Relaxed structures from a DFT study of interstitial Si in Ge (Fd-3m)

They can include metastable forms and reference structures, such as a clean host or a free molecule. Learned potentials proposed many of the starting structures, and made any amorphous part.

A periodic cell (Ge54Si), relaxed in HSE06:
55
Lattice="8.5147 -8.5147 0 8.5147 0 8.5147 0 -8.5147 8.5147" pbc="T T T"
Ge 7.832 -6.391 2.231
Ge 4.995 -3.579 2.15
Ge 2.167 -0.727 2.254
Ge 9.202 -10.64 3.587
Ge 6.389 -7.824 3.588
Ge 3.553 -4.963 3.579
Ge 4.947 -0.711 4.946
Ge 7.797 -9.232 5.006
Ge 4.969 -6.391 4.972
Ge 10.651 -6.374 5.019
Ge 7.806 -3.558 4.962
Ge 2.12 -3.541 4.962
Ge 9.191 -13.435 6.371
Ge 6.387 -10.644 6.446
Ge 12.05 -10.634 6.397
Ge 3.584 -7.824 6.399
Ge 9.221 -7.805 6.423
Ge 6.391 -4.973 6.404
Ge 7.68 -0.771 7.723
Ge 7.781 -12.077 7.847
Ge 10.641 -9.226 7.828
Ge 7.803 -6.382 7.83
Ge 13.493 -6.372 7.844
Ge 2.201 -6.262 7.753
Ge 4.966 -3.54 7.795
Ge 4.958 -9.252 7.855
Ge 10.666 -3.529 7.856
Si 8.358 -15.447 8.502
Ge 1.633 -8.722 8.462
Ge 9.211 -10.643 9.249
Ge 12.059 -7.797 9.249
Ge 9.235 -4.967 9.25
Ge 6.403 -13.509 9.31
Ge 12.077 -13.452 9.297
Ge 3.58 -10.674 9.344
Ge 14.884 -10.647 9.286
Ge 6.387 -7.813 9.25
Ge 10.635 -12.039 10.678
Ge 7.797 -9.232 10.668
Ge 13.465 -9.214 10.675
Ge 4.981 -6.387 10.669
Ge 10.649 -6.381 10.669
Ge 7.812 -3.554 10.664
Ge 12.064 -16.283 12.11
Ge 9.252 -13.479 12.112
Ge 14.896 -13.469 12.098
Ge 6.378 -10.654 12.087
Ge 12.064 -10.64 12.109
Ge 9.223 -7.809 12.074
Ge 13.479 -12.06 13.529
Ge 10.631 -9.22 13.498
Ge 7.802 -6.395 13.481
Ge 14.831 -16.302 14.872
Ge 9.227 -10.686 14.905
Ge 12.062 -13.477 14.967

A periodic cell (Ge54Si, charge -1, net moment 1 μB), relaxed in HSE06:
55
Lattice="8.5147 -8.5147 0 8.5147 0 8.5147 0 -8.5147 8.5147" pbc="T T T"
Ge 4.993 -3.564 2.125
Ge 7.843 -6.412 2.233
Ge 2.141 -0.714 2.268
Ge 9.206 -10.644 3.599
Ge 6.399 -7.823 3.592
Ge 3.567 -4.955 3.561
Ge 7.813 -3.564 4.949
Ge 4.963 -0.708 4.947
Ge 7.791 -9.239 5.02
Ge 4.977 -6.394 4.951
Ge 10.659 -6.37 5.029
Ge 2.128 -3.543 4.95
Ge 9.227 -13.442 6.369
Ge 12.058 -10.637 6.389
Ge 3.568 -7.781 6.384
Ge 9.224 -7.806 6.428
Ge 6.39 -4.973 6.389
Ge 6.378 -10.643 6.456
Ge 7.789 -12.089 7.835
Ge 4.931 -9.234 7.838
Ge 10.65 -9.23 7.831
Ge 7.799 -6.38 7.829
Ge 13.512 -6.374 7.838
Ge 2.14 -6.319 7.793
Ge 4.964 -3.549 7.797
Ge 10.656 -3.509 7.841
Ge 7.732 -0.735 7.777
Si 8.286 -15.406 8.533
Ge 1.638 -8.738 8.513
Ge 9.21 -10.651 9.246
Ge 6.378 -7.818 9.244
Ge 12.072 -7.794 9.247
Ge 9.239 -4.959 9.243
Ge 6.417 -13.513 9.309
Ge 12.058 -13.474 9.275
Ge 3.56 -10.651 9.335
Ge 14.892 -10.645 9.271
Ge 10.636 -12.053 10.672
Ge 7.8 -9.229 10.665
Ge 13.477 -9.219 10.673
Ge 4.969 -6.391 10.664
Ge 10.65 -6.381 10.665
Ge 7.813 -3.549 10.662
Ge 12.065 -16.292 12.122
Ge 9.248 -13.491 12.113
Ge 14.894 -13.472 12.092
Ge 6.378 -10.66 12.079
Ge 12.062 -10.643 12.103
Ge 9.227 -7.808 12.079
Ge 13.478 -12.061 13.527
Ge 10.639 -9.226 13.502
Ge 7.805 -6.384 13.482
Ge 14.863 -16.32 14.883
Ge 9.196 -10.676 14.897
Ge 12.064 -13.474 14.977

A periodic cell (Ge54Si, charge -2), relaxed in HSE06:
55
Lattice="8.5147 -8.5147 0 8.5147 0 8.5147 0 -8.5147 8.5147" pbc="T T T"
Ge 7.676 -6.266 1.942
Ge 4.837 -3.481 2.038
Si 9.779 -7.886 2.823
Ge 2.925 -1.416 2.783
Ge 6.329 -7.71 3.417
Ge 9.269 -10.833 3.52
Ge 3.504 -4.968 3.515
Ge 8.176 -8.892 4.487
Ge 7.773 -3.556 4.832
Ge 4.902 -6.393 4.904
Ge 4.893 -0.696 4.93
Ge 2.044 -3.724 5.028
Ge 10.692 -6.188 5.093
Ge 6.631 -10.38 6.139
Ge 11.996 -10.691 6.333
Ge 6.355 -4.961 6.305
Ge 3.51 -7.812 6.356
Ge 9.265 -7.749 6.376
Ge 9.154 -13.576 6.459
Ge 5.01 -9.252 7.645
Ge 7.732 -11.998 7.673
Ge 7.751 -6.398 7.746
Ge 4.922 -3.571 7.742
Ge 7.769 -0.752 7.746
Ge 10.608 -9.254 7.77
Ge 2.082 -6.453 7.82
Ge 13.487 -6.363 7.781
Ge 10.594 -3.5 7.76
Ge 3.498 -10.551 9.067
Ge 9.097 -16.324 9.174
Ge 12.023 -13.491 9.189
Ge 6.295 -13.336 9.153
Ge 9.17 -10.675 9.184
Ge 14.853 -10.666 9.184
Ge 6.336 -7.835 9.175
Ge 12.028 -7.803 9.164
Ge 9.194 -4.985 9.156
Ge 10.602 -12.08 10.607
Ge 7.746 -9.259 10.605
Ge 13.44 -9.222 10.585
Ge 4.966 -6.365 10.582
Ge 10.606 -6.398 10.598
Ge 7.774 -3.577 10.571
Ge 9.208 -13.584 11.982
Ge 12.046 -10.666 12.032
Ge 6.285 -10.65 12.033
Ge 9.171 -7.822 12.024
Ge 12.059 -16.095 12.141
Ge 14.871 -13.471 12.071
Ge 10.613 -9.237 13.43
Ge 13.564 -11.944 13.495
Ge 7.753 -6.422 13.47
Ge 9.155 -10.671 14.818
Ge 14.85 -16.372 14.901
Ge 12.141 -13.333 14.962

A periodic cell (Ge54Si, charge +2), relaxed in DD-RSH-CAM:
55
Lattice="8.5147 -8.5147 0 8.5147 0 8.5147 0 -8.5147 8.5147" pbc="T T T"
Ge 2.077 -0.761 2.034
Ge 7.797 -6.396 2.13
Ge 4.959 -3.553 2.131
Ge 9.226 -10.643 3.565
Ge 6.385 -7.806 3.553
Ge 3.55 -4.968 3.553
Ge 4.969 -6.385 4.95
Ge 7.801 -9.224 4.95
Ge 10.582 -6.386 4.965
Ge 2.132 -3.552 4.95
Ge 7.786 -3.563 4.966
Ge 4.965 -0.764 4.966
Ge 9.24 -13.462 6.411
Ge 12.041 -10.659 6.413
Ge 6.407 -10.631 6.413
Ge 3.562 -7.793 6.382
Ge 9.21 -7.83 6.414
Ge 6.376 -4.978 6.385
Ge 7.812 -12.058 7.81
Ge 4.969 -9.208 7.789
Ge 10.634 -9.236 7.813
Ge 2.147 -6.386 7.79
Ge 7.79 -6.387 7.793
Ge 4.967 -3.565 7.792
Ge 7.882 -0.781 7.849
Ge 13.481 -6.387 7.869
Ge 10.568 -3.464 7.853
Ge 9.225 -16.284 9.211
Ge 6.408 -13.459 9.25
Ge 12.043 -13.462 9.23
Ge 3.585 -10.641 9.213
Ge 9.223 -10.646 9.237
Ge 14.867 -10.64 9.211
Ge 6.408 -7.828 9.231
Ge 12.039 -7.828 9.248
Ge 9.226 -4.999 9.213
Ge 10.634 -12.058 10.646
Ge 7.813 -9.235 10.647
Ge 13.489 -9.22 10.645
Ge 4.965 -6.391 10.601
Ge 10.648 -6.377 10.645
Ge 7.851 -3.497 10.558
Ge 11.988 -16.393 12.009
Ge 9.2 -13.464 12.05
Ge 14.977 -13.414 12.009
Ge 12.047 -10.628 12.049
Ge 9.246 -7.825 12.05
Ge 6.401 -10.662 12.052
Si 13.467 -14.898 13.504
Ge 13.48 -12.012 13.481
Ge 10.665 -9.209 13.478
Ge 7.863 -6.393 13.48
Ge 9.226 -10.64 14.858
Ge 14.956 -16.373 14.962
Ge 12.002 -13.425 14.969

A periodic cell (Ge54Si, charge +1, net moment 1 μB), relaxed in DD-RSH-CAM:
55
Lattice="8.5147 -8.5147 0 8.5147 0 8.5147 0 -8.5147 8.5147" pbc="T T T"
Ge 7.789 -6.382 2.116
Ge 4.953 -3.546 2.115
Ge 2.117 -0.703 2.116
Ge 9.222 -10.628 3.552
Ge 6.385 -7.793 3.568
Ge 3.543 -4.949 3.567
Ge 7.803 -9.218 4.96
Ge 4.963 -6.372 4.96
Ge 10.63 -6.39 4.952
Ge 7.781 -3.555 4.964
Ge 2.119 -3.532 4.958
Ge 4.947 -0.705 4.952
Ge 9.237 -13.479 6.383
Ge 12.062 -10.65 6.384
Ge 6.37 -10.614 6.384
Ge 3.555 -7.777 6.403
Ge 9.203 -7.79 6.384
Ge 6.374 -4.964 6.398
Ge 7.7 -12.152 7.729
Ge 4.946 -9.221 7.809
Ge 10.61 -9.242 7.757
Ge 13.385 -6.459 7.847
Ge 2.113 -6.389 7.81
Ge 7.801 -6.369 7.8
Ge 4.967 -3.536 7.8
Ge 10.633 -3.534 7.801
Ge 7.797 -0.701 7.802
Ge 9.129 -10.723 9.116
Ge 9.21 -16.317 9.231
Ge 6.321 -13.529 9.232
Ge 12.078 -13.494 9.207
Ge 3.533 -10.639 9.231
Ge 14.913 -10.65 9.223
Ge 6.357 -7.77 9.206
Ge 9.2 -4.934 9.221
Ge 11.972 -7.878 9.315
Ge 10.62 -12.106 10.632
Ge 7.741 -9.231 10.632
Ge 4.94 -6.395 10.632
Ge 7.808 -3.526 10.642
Ge 13.519 -9.248 10.662
Ge 10.603 -6.327 10.659
Si 10.372 -9.463 10.966
Ge 14.887 -13.475 12.031
Ge 12.044 -16.321 12.062
Ge 9.196 -13.487 12.082
Ge 6.364 -10.656 12.082
Ge 12.166 -10.729 12.141
Ge 9.118 -7.675 12.141
Ge 10.616 -9.234 13.539
Ge 13.541 -12.175 13.572
Ge 7.671 -6.303 13.575
Ge 14.84 -16.343 14.944
Ge 12.019 -13.522 14.943
Ge 9.183 -10.665 14.919

A periodic cell (Ge54Si), relaxed in DD-RSH-CAM:
55
Lattice="8.5147 -8.5147 0 8.5147 0 8.5147 0 -8.5147 8.5147" pbc="T T T"
Ge 4.996 -3.581 2.149
Ge 7.848 -6.406 2.228
Ge 2.156 -0.715 2.255
Ge 9.197 -10.639 3.587
Ge 6.392 -7.826 3.587
Ge 3.552 -4.963 3.579
Ge 4.946 -0.711 4.943
Ge 7.795 -9.233 5.009
Ge 4.97 -6.392 4.97
Ge 10.652 -6.372 5.023
Ge 7.807 -3.559 4.96
Ge 2.119 -3.54 4.961
Ge 9.189 -13.435 6.372
Ge 6.385 -10.645 6.449
Ge 12.049 -10.634 6.396
Ge 3.583 -7.825 6.4
Ge 9.22 -7.806 6.423
Ge 6.391 -4.973 6.403
Ge 7.679 -0.772 7.726
Ge 7.78 -12.079 7.849
Ge 10.641 -9.226 7.828
Ge 7.803 -6.382 7.83
Ge 13.495 -6.371 7.846
Ge 2.202 -6.261 7.757
Ge 4.967 -3.54 7.794
Ge 4.955 -9.253 7.857
Ge 10.667 -3.524 7.857
Si 8.355 -15.444 8.487
Ge 1.635 -8.724 8.451
Ge 9.21 -10.643 9.247
Ge 6.387 -7.815 9.249
Ge 12.058 -7.796 9.248
Ge 9.237 -4.967 9.248
Ge 6.41 -13.516 9.315
Ge 12.08 -13.449 9.301
Ge 14.883 -10.648 9.29
Ge 3.575 -10.669 9.35
Ge 10.634 -12.037 10.679
Ge 7.797 -9.232 10.667
Ge 13.463 -9.213 10.675
Ge 4.984 -6.387 10.668
Ge 10.649 -6.381 10.668
Ge 7.813 -3.557 10.664
Ge 12.062 -16.277 12.11
Ge 9.255 -13.481 12.111
Ge 14.897 -13.469 12.1
Ge 6.378 -10.655 12.086
Ge 12.064 -10.64 12.111
Ge 9.223 -7.809 12.072
Ge 13.479 -12.06 13.53
Ge 10.63 -9.22 13.497
Ge 7.803 -6.397 13.481
Ge 14.83 -16.301 14.872
Ge 9.227 -10.686 14.905
Ge 12.063 -13.475 14.971

A periodic cell (Ge54Si, charge -1, net moment 1 μB), relaxed in DD-RSH-CAM:
55
Lattice="8.5147 -8.5147 0 8.5147 0 8.5147 0 -8.5147 8.5147" pbc="T T T"
Ge 4.995 -3.565 2.124
Ge 7.859 -6.427 2.229
Ge 2.131 -0.702 2.27
Ge 9.2 -10.642 3.599
Ge 6.403 -7.827 3.591
Ge 3.567 -4.956 3.561
Ge 4.978 -6.395 4.949
Ge 7.814 -3.567 4.947
Ge 2.128 -3.541 4.948
Ge 4.962 -0.709 4.945
Ge 7.79 -9.24 5.025
Ge 10.66 -6.368 5.035
Ge 9.226 -13.44 6.368
Ge 12.058 -10.637 6.389
Ge 3.567 -7.781 6.385
Ge 9.224 -7.806 6.428
Ge 6.389 -4.973 6.389
Ge 6.375 -10.645 6.459
Ge 7.787 -12.091 7.837
Ge 4.927 -9.235 7.84
Ge 10.649 -9.23 7.831
Ge 7.799 -6.38 7.829
Ge 13.514 -6.372 7.84
Ge 2.142 -6.316 7.795
Ge 4.964 -3.549 7.798
Ge 10.657 -3.504 7.843
Ge 7.729 -0.737 7.777
Si 8.284 -15.405 8.517
Ge 1.639 -8.74 8.504
Ge 9.209 -10.651 9.245
Ge 6.378 -7.819 9.242
Ge 12.072 -7.793 9.246
Ge 9.241 -4.959 9.241
Ge 6.424 -13.52 9.315
Ge 12.06 -13.472 9.278
Ge 3.555 -10.646 9.342
Ge 14.891 -10.646 9.274
Ge 10.636 -12.051 10.672
Ge 7.8 -9.228 10.664
Ge 13.475 -9.218 10.673
Ge 4.972 -6.391 10.663
Ge 10.65 -6.381 10.665
Ge 7.813 -3.552 10.661
Ge 12.063 -16.286 12.123
Ge 9.252 -13.494 12.111
Ge 14.895 -13.472 12.093
Ge 6.379 -10.66 12.078
Ge 12.062 -10.643 12.105
Ge 9.227 -7.808 12.077
Ge 13.479 -12.062 13.528
Ge 10.638 -9.225 13.501
Ge 7.806 -6.385 13.482
Ge 14.861 -16.318 14.882
Ge 9.196 -10.676 14.898
Ge 12.066 -13.471 14.981

A periodic cell (Ge54Si, charge -2), relaxed in DD-RSH-CAM:
55
Lattice="8.5147 -8.5147 0 8.5147 0 8.5147 0 -8.5147 8.5147" pbc="T T T"
Ge 7.678 -6.27 1.935
Ge 4.829 -3.475 2.033
Si 9.778 -7.884 2.834
Ge 2.93 -1.412 2.788
Ge 6.328 -7.707 3.415
Ge 9.266 -10.828 3.519
Ge 3.504 -4.966 3.515
Ge 8.171 -8.89 4.493
Ge 7.774 -3.561 4.824
Ge 4.901 -6.392 4.905
Ge 4.891 -0.698 4.93
Ge 2.04 -3.726 5.029
Ge 10.692 -6.183 5.101
Ge 6.643 -10.368 6.132
Ge 11.994 -10.692 6.332
Ge 6.358 -4.961 6.303
Ge 3.508 -7.812 6.355
Ge 9.265 -7.75 6.382
Ge 9.152 -13.583 6.465
Ge 5.015 -9.252 7.636
Ge 7.731 -11.993 7.666
Ge 7.747 -6.4 7.747
Ge 4.921 -3.572 7.739
Ge 7.772 -0.76 7.743
Ge 10.607 -9.258 7.772
Ge 2.084 -6.46 7.827
Ge 13.49 -6.366 7.781
Ge 10.59 -3.498 7.76
Ge 6.294 -13.33 9.15
Ge 3.49 -10.535 9.061
Ge 9.104 -16.342 9.178
Ge 12.022 -13.491 9.19
Ge 9.168 -10.678 9.185
Ge 14.849 -10.665 9.183
Ge 6.336 -7.839 9.176
Ge 12.027 -7.803 9.163
Ge 9.193 -4.987 9.156
Ge 10.6 -12.081 10.61
Ge 7.746 -9.261 10.606
Ge 13.439 -9.223 10.587
Ge 4.97 -6.364 10.58
Ge 10.606 -6.399 10.599
Ge 7.772 -3.574 10.567
Ge 9.208 -13.59 11.98
Ge 6.282 -10.652 12.032
Ge 12.047 -10.668 12.034
Ge 9.17 -7.823 12.024
Ge 12.064 -16.089 12.145
Ge 14.872 -13.468 12.072
Ge 10.613 -9.237 13.429
Ge 13.572 -11.936 13.499
Ge 7.751 -6.423 13.47
Ge 9.155 -10.676 14.81
Ge 14.851 -16.376 14.901
Ge 12.149 -13.326 14.968

A periodic cell (Ge54Si, charge +2), relaxed in HSE06:
55
Lattice="8.5147 -8.5147 0 8.5147 0 8.5147 0 -8.5147 8.5147" pbc="T T T"
Ge 7.806 -6.387 2.116
Ge 4.96 -3.545 2.121
Ge 2.125 -0.71 2.117
Ge 9.228 -10.636 3.546
Ge 6.399 -7.787 3.579
Ge 3.563 -4.95 3.583
Ge 7.816 -9.233 4.96
Ge 4.975 -6.378 4.973
Ge 10.647 -6.401 4.953
Ge 7.8 -3.551 4.97
Ge 2.117 -3.536 4.957
Ge 4.952 -0.707 4.956
Ge 9.25 -13.484 6.381
Ge 12.083 -10.67 6.383
Ge 6.38 -10.614 6.387
Ge 3.569 -7.775 6.417
Ge 9.203 -7.784 6.39
Ge 6.388 -4.964 6.394
Ge 7.76 -12.112 7.72
Ge 13.527 -6.34 7.727
Ge 4.958 -9.227 7.808
Ge 10.643 -9.233 7.752
Ge 2.116 -6.39 7.807
Ge 7.795 -6.377 7.804
Ge 4.976 -3.556 7.802
Ge 10.648 -3.542 7.81
Ge 7.806 -0.7 7.807
Ge 9.222 -16.32 9.233
Ge 6.384 -13.475 9.245
Ge 12.082 -13.503 9.205
Ge 9.154 -10.709 9.169
Ge 14.921 -10.667 9.212
Ge 3.546 -10.639 9.233
Ge 6.364 -7.783 9.212
Ge 12.126 -7.739 9.173
Ge 9.205 -4.952 9.215
Ge 10.65 -12.12 10.629
Ge 7.748 -9.217 10.637
Ge 13.542 -9.233 10.643
Ge 4.953 -6.396 10.638
Ge 7.816 -3.541 10.646
Si 10.65 -9.229 10.664
Ge 10.638 -6.33 10.651
Ge 14.898 -13.487 12.032
Ge 12.056 -16.328 12.057
Ge 9.209 -13.489 12.087
Ge 6.375 -10.657 12.087
Ge 12.111 -10.697 12.129
Ge 9.167 -7.752 12.128
Ge 13.555 -12.132 13.525
Ge 7.74 -6.312 13.525
Ge 10.645 -9.213 13.551
Ge 14.903 -16.347 14.89
Ge 12.031 -13.476 14.894
Ge 9.204 -10.659 14.924

A periodic cell (Ge54Si, charge +2), relaxed in DD-RSH-CAM:
55
Lattice="8.5147 -8.5147 0 8.5147 0 8.5147 0 -8.5147 8.5147" pbc="T T T"
Ge 7.807 -6.388 2.117
Ge 4.959 -3.543 2.122
Ge 2.124 -0.711 2.116
Ge 9.229 -10.636 3.546
Ge 6.399 -7.788 3.579
Ge 3.562 -4.951 3.582
Ge 7.817 -9.233 4.959
Ge 4.974 -6.378 4.973
Ge 10.646 -6.402 4.951
Ge 7.801 -3.551 4.97
Ge 2.117 -3.535 4.957
Ge 4.952 -0.709 4.954
Ge 9.251 -13.484 6.381
Ge 12.083 -10.669 6.384
Ge 6.379 -10.611 6.386
Ge 3.569 -7.775 6.416
Ge 9.203 -7.784 6.391
Ge 6.388 -4.963 6.395
Ge 7.756 -12.114 7.718
Ge 13.528 -6.337 7.725
Ge 4.958 -9.226 7.809
Ge 10.643 -9.233 7.754
Ge 2.116 -6.39 7.807
Ge 7.796 -6.377 7.804
Ge 4.975 -3.556 7.802
Ge 10.648 -3.54 7.812
Ge 7.807 -0.7 7.808
Ge 9.223 -16.319 9.232
Ge 6.383 -13.476 9.248
Ge 12.082 -13.503 9.205
Ge 9.154 -10.71 9.168
Ge 14.92 -10.667 9.213
Ge 3.546 -10.638 9.234
Ge 6.366 -7.784 9.212
Ge 12.128 -7.739 9.173
Ge 9.205 -4.952 9.216
Ge 10.652 -12.116 10.63
Ge 7.753 -9.215 10.637
Ge 13.54 -9.234 10.643
Ge 4.952 -6.397 10.636
Ge 7.817 -3.54 10.646
Si 10.65 -9.229 10.664
Ge 10.637 -6.333 10.651
Ge 14.897 -13.487 12.029
Ge 12.056 -16.329 12.056
Ge 9.21 -13.487 12.086
Ge 6.377 -10.656 12.086
Ge 12.114 -10.699 12.131
Ge 9.166 -7.75 12.131
Ge 13.557 -12.135 13.528
Ge 10.646 -9.213 13.547
Ge 7.736 -6.31 13.527
Ge 14.902 -16.35 14.89
Ge 12.026 -13.476 14.894
Ge 9.204 -10.659 14.924
